Relaxed structures: Ti3Sn

Biaxial strain was applied to Ti3Sn in the (001) plane. Positive strain is tensile. The atoms and the rest of the lattice relaxed, so that the only stress is the imposed one.

Ti3Sn (Pm-3m), relaxed in vdW-DF2 (VASP):
{"group": "Pm-3m", "cell": {"a": 4.233}, "sites": [["Sn", "1a", 0, 0, 0], ["Ti", "3c", 0, 0.5, 0.5]]}

Ti3Sn (Pm-3m), relaxed in r2SCAN+SOC (our DFT code):
{"group": "Pm-3m", "cell": {"a": 4.154}, "sites": [["Sn", "1a", 0, 0, 0], ["Ti", "3c", 0, 0.5, 0.5]]}

Ti3Sn (Pm-3m), relaxed in HSE12s (our DFT code):
{"group": "Pm-3m", "cell": {"a": 4.146}, "sites": [["Sn", "1a", 0, 0, 0], ["Ti", "3c", 0, 0.5, 0.5]]}

Ti3Sn (Pm-3m), -1.6% biaxial strain in the (001) plane, relaxed in r2SCAN (our DFT code):
{"group": "P4/mmm", "cell": {"a": 4.088, "c": 4.253}, "sites": [["Sn", "1a", 0, 0, 0], ["Ti", "1c", 0.5, 0.5, 0], ["Ti", "2e", 0, 0.5, 0.5]]}

Ti3Sn (Pm-3m), -1.6% biaxial strain in the (001) plane, relaxed in PBEsol (our DFT code):
{"group": "P4/mmm", "cell": {"a": 4.046, "c": 4.223}, "sites": [["Sn", "1a", 0, 0, 0], ["Ti", "1c", 0.5, 0.5, 0], ["Ti", "2e", 0, 0.5, 0.5]]}

Ti3Sn (Pm-3m), -1.6% biaxial strain in the (001) plane, relaxed in vdW-DF2 (VASP):
{"group": "P4/mmm", "cell": {"a": 4.166, "c": 4.343}, "sites": [["Sn", "1a", 0, 0, 0], ["Ti", "1c", 0.5, 0.5, 0], ["Ti", "2e", 0, 0.5, 0.5]]}

Ti3Sn (Pm-3m), -1.6% biaxial strain in the (001) plane, relaxed in LDA (GPAW):
{"group": "P4/mmm", "cell": {"a": 4.0, "c": 4.183}, "sites": [["Sn", "1a", 0, 0, 0], ["Ti", "1c", 0.5, 0.5, 0], ["Ti", "2e", 0, 0.5, 0.5]]}

Ti3Sn (Pm-3m), -1.6% biaxial strain in the (001) plane, relaxed in r2SCAN+SOC (our DFT code):
{"group": "P4/mmm", "cell": {"a": 4.088, "c": 4.254}, "sites": [["Sn", "1a", 0, 0, 0], ["Ti", "1c", 0.5, 0.5, 0], ["Ti", "2e", 0, 0.5, 0.5]]}

Ti3Sn (Pm-3m), -1.6% biaxial strain in the (001) plane, relaxed in HSE06 (our DFT code):
{"group": "P4/mmm", "cell": {"a": 4.079, "c": 4.249}, "sites": [["Sn", "1a", 0, 0, 0], ["Ti", "1c", 0.5, 0.5, 0], ["Ti", "2e", 0, 0.5, 0.5]]}

Ti3Sn (Pm-3m), -1.6% biaxial strain in the (001) plane, relaxed in HSE12s (our DFT code):
{"group": "P4/mmm", "cell": {"a": 4.08, "c": 4.243}, "sites": [["Sn", "1a", 0, 0, 0], ["Ti", "1c", 0.5, 0.5, 0], ["Ti", "2e", 0, 0.5, 0.5]]}

Ti3Sn (Pm-3m), -0.8% biaxial strain in the (001) plane, relaxed in r2SCAN (our DFT code):
{"group": "P4/mmm", "cell": {"a": 4.121, "c": 4.203}, "sites": [["Sn", "1a", 0, 0, 0], ["Ti", "1c", 0.5, 0.5, 0], ["Ti", "2e", 0, 0.5, 0.5]]}

Ti3Sn (Pm-3m), -0.8% biaxial strain in the (001) plane, relaxed in PBEsol (our DFT code):
{"group": "P4/mmm", "cell": {"a": 4.079, "c": 4.169}, "sites": [["Sn", "1a", 0, 0, 0], ["Ti", "1c", 0.5, 0.5, 0], ["Ti", "2e", 0, 0.5, 0.5]]}

Ti3Sn (Pm-3m), -0.8% biaxial strain in the (001) plane, relaxed in vdW-DF2 (VASP):
{"group": "P4/mmm", "cell": {"a": 4.199, "c": 4.289}, "sites": [["Sn", "1a", 0, 0, 0], ["Ti", "1c", 0.5, 0.5, 0], ["Ti", "2e", 0, 0.5, 0.5]]}

Ti3Sn (Pm-3m), -0.8% biaxial strain in the (001) plane, relaxed in LDA (GPAW):
{"group": "P4/mmm", "cell": {"a": 4.032, "c": 4.126}, "sites": [["Sn", "1a", 0, 0, 0], ["Ti", "1c", 0.5, 0.5, 0], ["Ti", "2e", 0, 0.5, 0.5]]}

Ti3Sn (Pm-3m), -0.8% biaxial strain in the (001) plane, relaxed in r2SCAN+SOC (our DFT code):
{"group": "P4/mmm", "cell": {"a": 4.121, "c": 4.204}, "sites": [["Sn", "1a", 0, 0, 0], ["Ti", "1c", 0.5, 0.5, 0], ["Ti", "2e", 0, 0.5, 0.5]]}

Ti3Sn (Pm-3m), -0.8% biaxial strain in the (001) plane, relaxed in HSE06 (our DFT code):
{"group": "P4/mmm", "cell": {"a": 4.113, "c": 4.199}, "sites": [["Sn", "1a", 0, 0, 0], ["Ti", "1c", 0.5, 0.5, 0], ["Ti", "2e", 0, 0.5, 0.5]]}

Ti3Sn (Pm-3m), -0.8% biaxial strain in the (001) plane, relaxed in HSE12s (our DFT code):
{"group": "P4/mmm", "cell": {"a": 4.113, "c": 4.198}, "sites": [["Sn", "1a", 0, 0, 0], ["Ti", "1c", 0.5, 0.5, 0], ["Ti", "2e", 0, 0.5, 0.5]]}

Ti3Sn (Pm-3m), +0.8% biaxial strain in the (001) plane, relaxed in r2SCAN (our DFT code):
{"group": "P4/mmm", "cell": {"a": 4.187, "c": 4.104}, "sites": [["Sn", "1a", 0, 0, 0], ["Ti", "1c", 0.5, 0.5, 0], ["Ti", "2e", 0, 0.5, 0.5]]}

Ti3Sn (Pm-3m), +0.8% biaxial strain in the (001) plane, relaxed in PBEsol (our DFT code):
{"group": "P4/mmm", "cell": {"a": 4.145, "c": 4.054}, "sites": [["Sn", "1a", 0, 0, 0], ["Ti", "1c", 0.5, 0.5, 0], ["Ti", "2e", 0, 0.5, 0.5]]}

Ti3Sn (Pm-3m), +0.8% biaxial strain in the (001) plane, relaxed in vdW-DF2 (VASP):
{"group": "P4/mmm", "cell": {"a": 4.267, "c": 4.176}, "sites": [["Sn", "1a", 0, 0, 0], ["Ti", "1c", 0.5, 0.5, 0], ["Ti", "2e", 0, 0.5, 0.5]]}

Ti3Sn (Pm-3m), +0.8% biaxial strain in the (001) plane, relaxed in LDA (GPAW):
{"group": "P4/mmm", "cell": {"a": 4.097, "c": 4.001}, "sites": [["Sn", "1a", 0, 0, 0], ["Ti", "1c", 0.5, 0.5, 0], ["Ti", "2e", 0, 0.5, 0.5]]}

Ti3Sn (Pm-3m), +0.8% biaxial strain in the (001) plane, relaxed in r2SCAN+SOC (our DFT code):
{"group": "P4/mmm", "cell": {"a": 4.188, "c": 4.103}, "sites": [["Sn", "1a", 0, 0, 0], ["Ti", "1c", 0.5, 0.5, 0], ["Ti", "2e", 0, 0.5, 0.5]]}

Ti3Sn (Pm-3m), +0.8% biaxial strain in the (001) plane, relaxed in HSE06 (our DFT code):
{"group": "P4/mmm", "cell": {"a": 4.179, "c": 4.096}, "sites": [["Sn", "1a", 0, 0, 0], ["Ti", "1c", 0.5, 0.5, 0], ["Ti", "2e", 0, 0.5, 0.5]]}

Ti3Sn (Pm-3m), +0.8% biaxial strain in the (001) plane, relaxed in HSE12s (our DFT code):
{"group": "P4/mmm", "cell": {"a": 4.179, "c": 4.099}, "sites": [["Sn", "1a", 0, 0, 0], ["Ti", "1c", 0.5, 0.5, 0], ["Ti", "2e", 0, 0.5, 0.5]]}

Ti3Sn (Pm-3m), +1.6% biaxial strain in the (001) plane, relaxed in r2SCAN (our DFT code):
{"group": "P4/mmm", "cell": {"a": 4.221, "c": 4.051}, "sites": [["Sn", "1a", 0, 0, 0], ["Ti", "1c", 0.5, 0.5, 0], ["Ti", "2e", 0, 0.5, 0.5]]}

Ti3Sn (Pm-3m), +1.6% biaxial strain in the (001) plane, relaxed in PBEsol (our DFT code):
{"group": "P4/mmm", "cell": {"a": 4.178, "c": 3.992}, "sites": [["Sn", "1a", 0, 0, 0], ["Ti", "1c", 0.5, 0.5, 0], ["Ti", "2e", 0, 0.5, 0.5]]}

Ti3Sn (Pm-3m), +1.6% biaxial strain in the (001) plane, relaxed in vdW-DF2 (VASP):
{"group": "P4/mmm", "cell": {"a": 4.301, "c": 4.117}, "sites": [["Sn", "1a", 0, 0, 0], ["Ti", "1c", 0.5, 0.5, 0], ["Ti", "2e", 0, 0.5, 0.5]]}

Ti3Sn (Pm-3m), +1.6% biaxial strain in the (001) plane, relaxed in LDA (GPAW):
{"group": "P4/mmm", "cell": {"a": 4.13, "c": 3.939}, "sites": [["Sn", "1a", 0, 0, 0], ["Ti", "1c", 0.5, 0.5, 0], ["Ti", "2e", 0, 0.5, 0.5]]}

Ti3Sn (Pm-3m), +1.6% biaxial strain in the (001) plane, relaxed in r2SCAN+SOC (our DFT code):
{"group": "P4/mmm", "cell": {"a": 4.221, "c": 4.049}, "sites": [["Sn", "1a", 0, 0, 0], ["Ti", "1c", 0.5, 0.5, 0], ["Ti", "2e", 0, 0.5, 0.5]]}

Ti3Sn (Pm-3m), +1.6% biaxial strain in the (001) plane, relaxed in HSE06 (our DFT code):
{"group": "P4/mmm", "cell": {"a": 4.212, "c": 4.053}, "sites": [["Sn", "1a", 0, 0, 0], ["Ti", "1c", 0.5, 0.5, 0], ["Ti", "2e", 0, 0.5, 0.5]]}

Ti3Sn (Pm-3m), +1.6% biaxial strain in the (001) plane, relaxed in HSE12s (our DFT code):
{"group": "P4/mmm", "cell": {"a": 4.213, "c": 4.059}, "sites": [["Sn", "1a", 0, 0, 0], ["Ti", "1c", 0.5, 0.5, 0], ["Ti", "2e", 0, 0.5, 0.5]]}

Ti3Sn (Pm-3m), +1.6% biaxial strain in the (001) plane, other dimensions held, relaxed in r2SCAN (our DFT code):
{"group": "P4/mmm", "cell": {"a": 4.221, "c": 4.154}, "sites": [["Sn", "1a", 0, 0, 0], ["Ti", "1c", 0.5, 0.5, 0], ["Ti", "2e", 0, 0.5, 0.5]]}

Ti3Sn (Pm-3m), +1.6% biaxial strain in the (001) plane, other dimensions held, relaxed in PBEsol (our DFT code):
{"group": "P4/mmm", "cell": {"a": 4.178, "c": 4.112}, "sites": [["Sn", "1a", 0, 0, 0], ["Ti", "1c", 0.5, 0.5, 0], ["Ti", "2e", 0, 0.5, 0.5]]}

Ti3Sn (Pm-3m), +1.6% biaxial strain in the (001) plane, other dimensions held, relaxed in vdW-DF2 (VASP):
{"group": "P4/mmm", "cell": {"a": 4.301, "c": 4.233}, "sites": [["Sn", "1a", 0, 0, 0], ["Ti", "1c", 0.5, 0.5, 0], ["Ti", "2e", 0, 0.5, 0.5]]}

Ti3Sn (Pm-3m), +1.6% biaxial strain in the (001) plane, other dimensions held, relaxed in LDA (GPAW):
{"group": "P4/mmm", "cell": {"a": 4.13, "c": 4.065}, "sites": [["Sn", "1a", 0, 0, 0], ["Ti", "1c", 0.5, 0.5, 0], ["Ti", "2e", 0, 0.5, 0.5]]}

Ti3Sn (Pm-3m), +1.6% biaxial strain in the (001) plane, other dimensions held, relaxed in r2SCAN+SOC (our DFT code):
{"group": "P4/mmm", "cell": {"a": 4.221, "c": 4.154}, "sites": [["Sn", "1a", 0, 0, 0], ["Ti", "1c", 0.5, 0.5, 0], ["Ti", "2e", 0, 0.5, 0.5]]}

Ti3Sn (Pm-3m), +1.6% biaxial strain in the (001) plane, other dimensions held, relaxed in HSE06 (our DFT code):
{"group": "P4/mmm", "cell": {"a": 4.212, "c": 4.146}, "sites": [["Sn", "1a", 0, 0, 0], ["Ti", "1c", 0.5, 0.5, 0], ["Ti", "2e", 0, 0.5, 0.5]]}

Ti3Sn (Pm-3m), +1.6% biaxial strain in the (001) plane, other dimensions held, relaxed in HSE12s (our DFT code):
{"group": "P4/mmm", "cell": {"a": 4.213, "c": 4.146}, "sites": [["Sn", "1a", 0, 0, 0], ["Ti", "1c", 0.5, 0.5, 0], ["Ti", "2e", 0, 0.5, 0.5]]}
